Magnetic moments of MnNi2SeO6 (R3)

The starting structure is that of Ni3TeO6 (R3), with the Ni on one of its sites replaced by Mn, and Te replaced by Se.

Method
VASP relaxed the atoms and the lattice in PBE+U, with PBE PAW potentials (O, Mn_pv, Ni_pv, Se), a 520 eV cutoff, Gaussian smearing of 0.05 eV, U = 3.9 eV on Mn d, U = 6.2 eV on Ni d and 6×6×6 k-points along the computed cell's own vectors. r2SCAN was run once at that geometry, with no U, from the same starting spins. The spins are collinear and spin–orbit coupling is left out, so no moment has an orbital part. An atom's moment is the part within a sphere round it, so the atoms' moments needn't add up to the cell's. In a test, such moments on V to Ni lay typically 0.2 to 0.4 μB from measured ordered moments. In a test, a search of spin orders like the one below ended with antiparallel spins for three in four known antiferromagnets, and with parallel ones for seven in eight ferromagnets.

Computing times, on virtual CPUs of a shared server
Method | k-points | Work | Runs | Total CPU time
PBE+U (VASP) | 6×6×6 | 1 cell of 10 atoms, relaxed | 12 | 78 min
r2SCAN (VASP) | 6×6×6 | 1 cell of 10 atoms, fixed geometry | 1 | 19 min
A total includes any relaxation, mostly from another method's geometry, and further runs for band edges, spin states, other properties or references, whose cells and meshes can differ.

The PBE+U formation energy is against the pure elements, each relaxed by the same method but with no U on Mn or Ni. It includes the fitted corrections of Wang et al. (2021) that the Materials Project uses: −0.687 eV for each O, −1.668 eV for each Mn and −2.541 eV for each Ni. In a test on known compounds, such values lay typically 0.05 eV per atom from measured enthalpies, and over 0.18 in one case of ten. It doesn't show whether the crystal is stable against other compounds.

Structure
The crystal is trigonal, R3 (No. 146, hexagonal axes), with a = 5.132 Å, c = 13.802 Å. These and the sites are of the conventional cell, and the computed one has 10 atoms.

Element | Site | Position | Spin moment in PBE+U (μB) | Spin moment in r2SCAN (μB)
O | 9b | 0.3443, 0.2867, 0.1093 | 0.00 | 0.00
O | 9b | 0.0503, 0.3739, 0.2884 | 0.04 | 0.06
Mn | 3a | 0, 0, 0.4942 | 4.59 | 4.49
Ni | 3a | 0, 0, 0.0164 | −1.76 | −1.62
Ni | 3a | 0, 0, 0.2229 | 1.79 | 1.66
Se | 3a | 0, 0, 0.7049 | 0.04 | 0.04

Results
Property | Method and value
Net spin moment of the 10-atom cell | PBE+U gives 5.00 μB, r2SCAN gives 5.00 μB
Formation energy | PBE+U gives −1.335 eV/atom
Volume | PBE+U gives 10.49 Å³ per atom

In PBE+U the state given has antiparallel spins that don't cancel, and a gap at the computed k-points. Its spins started with sizes of 5 μB on Mn and 3 μB on Ni. The crystal was first relaxed from a start with parallel spins, and two other patterns of signs were then tried at that geometry. The lower lay 12 meV per atom of Mn or Ni below the first state, so it was relaxed in its turn and is the one given. The first had parallel spins, with a net moment of 9.00 μB for this cell. An order that wasn't tried may lie lower. The relaxation kept the symmetry of the atoms and their starting spins. Any distortions of under 0.02 Å were then averaged out.